Relaxed structures: NbMoAl10

The amount of Zn in NbMoAl10 was varied, by putting it in place of one Al atom (next to 9 Al and 3 Nb) in cells of 48 and 12 atoms. In each cell the atoms and the lattice relaxed.

NbMoAl10 (R-3), relaxed in LDA (GPAW):
{"group": "R-3", "cell": {"a": 4.929, "c": 26.108}, "sites": [["Al", "6c", 0, 0, 0.1697], ["Al", "6c", 0, 0, 0.3301], ["Al", "18f", 0.0036, 0.3452, 0.2493], ["Mo", "3b", 0, 0, 0.5], ["Nb", "3a", 0, 0, 0]]}

Zn substituting for Al (next to 9 Al and 3 Nb) in NbMoAl10 (R-3), 2.5% Zn, relaxed in r2SCAN (VASP):
{"group": "R3", "cell": {"a": 9.905, "c": 26.316}, "sites": [["Al", "3a", 0, 0, 0.1694], ["Al", "3a", 0, 0, 0.3307], ["Al", "3a", 0, 0, 0.6697], ["Al", "9b", 0.0002, 0.5002, 0.3306], ["Al", "9b", 0.0002, 0.5, 0.8304], ["Al", "9b", 0.0019, 0.671, 0.2506], ["Al", "9b", 0.0024, 0.1635, 0.9166], ["Al", "9b", 0.003, 0.1707, 0.2506], ["Al", "9b", 0.0048, 0.8349, 0.4162], ["Al", "9b", 0.0048, 0.3363, 0.4161], ["Al", "9b", 0.1642, 0.1625, 0.0827], ["Al", "9b", 0.1662, 0.6693, 0.4169], ["Al", "9b", 0.1663, 0.3334, 0.0027], ["Al", "9b", 0.1676, 0.3353, 0.503], ["Al", "9b", 0.1686, 0.4975, 0.2505], ["Mo", "3a", 0, 0, 0.9997], ["Mo", "9b", 0.1666, 0.8331, 0.3333], ["Nb", "3a", 0, 0, 0.5001], ["Nb", "9b", 0.1683, 0.8316, 0.8333], ["Zn", "3a", 0, 0, 0.8302]]}

Zn substituting for Al (next to 9 Al and 3 Nb) in NbMoAl10 (R-3), 2.5% Zn, relaxed in PBEsol (VASP):
{"group": "R3", "cell": {"a": 9.929, "c": 26.285}, "sites": [["Al", "3a", 0, 0, 0.1696], ["Al", "3a", 0, 0, 0.3305], ["Al", "3a", 0, 0, 0.67], ["Al", "9b", 0, 0.4996, 0.6696], ["Al", "9b", 0.0002, 0.5002, 0.3303], ["Al", "9b", 0.0003, 0.5001, 0.8301], ["Al", "9b", 0.0016, 0.6721, 0.2506], ["Al", "9b", 0.0025, 0.1717, 0.2506], ["Al", "9b", 0.0039, 0.1637, 0.9166], ["Al", "9b", 0.0058, 0.3376, 0.4161], ["Al", "9b", 0.0059, 0.8363, 0.4162], ["Al", "9b", 0.1647, 0.1615, 0.0826], ["Al", "9b", 0.1652, 0.669, 0.417], ["Al", "9b", 0.1677, 0.3357, 0.5032], ["Al", "9b", 0.1688, 0.0054, 0.5839], ["Mo", "3a", 0, 0, 0.9997], ["Mo", "9b", 0.1666, 0.8332, 0.3333], ["Nb", "3a", 0, 0, 0.5001], ["Nb", "9b", 0.1683, 0.8317, 0.8333], ["Zn", "3a", 0, 0, 0.83]]}

Zn substituting for Al (next to 9 Al and 3 Nb) in NbMoAl10 (R-3), 10% Zn, relaxed in r2SCAN (VASP):
12
Lattice="-4.9637 0 0 2.4819 4.2987 0 0 2.8658 -8.7299" pbc="T T T"
Zn -2.482 4.299 -8.644
Al -3.294 2.829 -6.557
Al -0.803 4.33 -6.557
Al 1.616 5.737 -6.557
Mo -2.482 1.433 -4.358
Al -2.482 4.299 -4.44
Al 0 2.866 -4.293
Al -4.088 1.415 -2.176
Al -1.694 2.832 -2.176
Al 0.818 4.35 -2.176
Al 0 2.866 -0.078
Nb -2.482 4.299 -0.003

Zn substituting for Al (next to 9 Al and 3 Nb) in NbMoAl10 (R-3), 10% Zn, relaxed in PBEsol (VASP):
12
Lattice="-4.9739 0 0 2.4869 4.3075 0 0 2.8717 -8.7134" pbc="T T T"
Zn -2.487 4.308 -8.623
Al -3.308 2.829 -6.546
Al -0.796 4.336 -6.546
Al 1.617 5.758 -6.546
Mo -2.487 1.436 -4.35
Al -2.487 4.308 -4.439
Al 0 2.872 -4.276
Al -4.091 1.405 -2.17
Al -1.712 2.84 -2.17
Al 0.829 4.37 -2.17
Al 0 2.872 -0.083
Nb -2.487 4.308 -0.003

Zn substituting for Al (next to 9 Al and 3 Nb) in NbMoAl10 (R-3), 10% Zn, relaxed in LDA (GPAW):
12
Lattice="-4.9341 0 0 2.4671 4.2731 0 0 2.8487 -8.6445" pbc="T T T"
Zn -2.467 4.273 -8.554
Al -3.28 2.808 -6.495
Al -0.792 4.301 -6.495
Al 1.605 5.71 -6.495
Al -2.467 4.273 -4.405
Mo -2.467 1.424 -4.316
Al 0 2.849 -4.241
Al -4.057 1.394 -2.153
Al -1.698 2.817 -2.153
Al 0.821 4.335 -2.153
Al 0 2.849 -0.083
Nb 2.467 4.273 -0.002
